Fe3PdNi2 (C2/m)

The starting structure is that of Ni (Fm-3m), with 1/2 of the Ni replaced by Fe and 1/6 of the Ni replaced by Pd in one ordered arrangement.

Structure relaxed by PBEsol in the program VASP. Also run on that structure: r2SCAN (VASP) and all-electron LDA (FLEUR). Relaxed separately: the machine-learned potential PET-OMat-S.

Computing times, on virtual CPUs of a shared AMD EPYC server
Method | k-points | One run
PBEsol (VASP) | 14×7×14 | not given
LDA (FLEUR) | 14×7×14 | 22 min on 8 CPUs
r2SCAN (VASP) | 14×7×14 | not given
PET-OMat-S | n/a | under 1 s on 1 CPU
One run is the wall time to compute the 6-atom cell from scratch, at fixed geometry with those k-points, plus any analysis of its bands, orbitals and charges, which differs between methods.

The density of states is a broadened average over interpolated bands, and can be 20% or more from the value at the Fermi level itself. Bulk Fe3PdNi2 was computed with parallel spins. At its relaxed geometry under PBEsol, one antiparallel start ends about 105 meV per magnetic atom higher, and no other order was tried. The k-mesh alone can make changes of about 3% in the density of states, so its trend here is hardly resolved.

Monoclinic, C2/m (No. 12), with a = 10.719 Å, b = 2.586 Å, c = 5.201 Å, β = 104.2°
Fe 4i (0.3257, 0, 0.166), 2a (0, 0, 0)
Ni 4i (0.6698, 0, 0.327)
Pd 2c (0, 0, 1/2)

At 0 K, PET-OMat-S finds no imaginary vibration in a supercell of 48 atoms. In PBEsol it is unstable against its elements.

Property | Method and value
Formation energy (eV/atom) | PBEsol gives 0.030, PET-OMat-S gives 0.008
Spin moment per atom (μB) | PBEsol gives 1.57, r2SCAN gives 1.71, LDA gives 1.52
Volume per atom (Å³) | PBEsol gives 11.65, PET-OMat-S gives 12.15
Bulk modulus (GPa) | PET-OMat-S gives 157
Density of states at E_F (states/eV per atom) | PBEsol gives 0.84, r2SCAN gives 0.69, LDA gives 0.97

It has no band gap in PBEsol, and the states at the Fermi level are mainly Fe d and Ni d.